Magnetic moments of Tb3Bi3V2O14 (R-3m)

The starting structure is that of Mn2Bi3Sb3O14 (R-3m), with Bi replaced by Tb, Mn replaced by V, and Sb replaced by Bi.

Method
VASP relaxed the atoms and the lattice in PBE+U, with PBE PAW potentials (O, V_pv, Tb_3, Bi), a 520 eV cutoff, Gaussian smearing of 0.05 eV, U = 3.25 eV on V d and 4×4×4 k-points along the computed cell's own vectors. r2SCAN was run once at that geometry, with no U, from the same starting spins. The spins are collinear and spin–orbit coupling is left out, so no moment has an orbital part. An atom's moment is the part within a sphere round it, so the atoms' moments needn't add up to the cell's.

Computing times, on virtual CPUs of a shared Intel Xeon server
Method | k-points | Work | Runs | Total CPU time
PBE+U (VASP) | 4×4×4 | 1 cell of 22 atoms, relaxed | 18 | 10 h
r2SCAN (VASP) | 4×4×4 | 1 cell of 22 atoms, fixed geometry | 1 | 60 min
A total includes any relaxation, mostly from another method's geometry, and further runs for band edges, spin states, other properties or references, whose cells and meshes can differ.

A machine-learned potential finds that the relaxed structure, once disturbed, distorts and gains about 182 meV per atom or more. The atoms moved far, or the cell changed much in shape, as it relaxed. So its bonds may not be those of the starting structure. The 4f electrons of Tb are frozen in the core, as in Tb³⁺, so no computed moment includes theirs. By Hund's rules the free ion has 9 μB, from spin and orbit together, and a crystal's field can lower that. In a metal, r2SCAN tends to overstate moments. The PBE+U formation energy is against the pure elements, each relaxed by the same method but with no U on V. It includes the fitted corrections of Wang et al. (2021) that the Materials Project uses: −0.687 eV for each O and −1.700 eV for each V. In a test on known compounds, such values lay typically 0.05 eV per atom from measured enthalpies, and over 0.18 in one case of ten. It doesn't show whether the crystal is stable against other compounds.

Results
Property | Method and value
Net spin moment of the 22-atom cell, without the 4f electrons of Tb | PBE+U gives 0.21 μB, r2SCAN gives 0.19 μB
Formation energy | PBE+U gives −2.456 eV/atom
Volume | PBE+U gives 13.76 Å³ per atom

In PBE+U the state given has no atom with a moment of 0.1 μB or more, and no gap or one of under 0.1 eV. Its spins started with sizes of 3 μB on V. The crystal was first relaxed from a start with parallel spins, and one other pattern of signs was then tried at that geometry. That ended with much the same moments as the first. An order that wasn't tried may lie lower. The relaxation kept the symmetry of the atoms and their starting spins. Any distortions of under 0.02 Å were then averaged out.

Structure
The crystal is trigonal, R-3m (No. 166, hexagonal axes), with a = 7.308 Å, c = 19.633 Å. These and the sites are of the conventional cell, and the computed one has 22 atoms.

Element | Site | Position | Spin moment in PBE+U, without the 4f electrons of Tb (μB) | Spin moment in r2SCAN, without the 4f electrons of Tb (μB)
O | 6c | 0, 0, 0.3156 | 0.05 | 0.05
O | 18h | 0.0658, 0.5329, 0.1178 | 0.00 | 0.00
O | 18h | 0.2515, 0.1257, 0.0526 | 0.01 | 0.01
V | 3a | 0, 0, 0 | −0.01 | −0.01
V | 3b | 0, 0, 1/2 | 0.00 | 0.00
Tb | 9e | 0, 1/2, 0 | 0.00 | 0.00
Bi | 9d | 0, 1/2, 1/2 | 0.00 | 0.00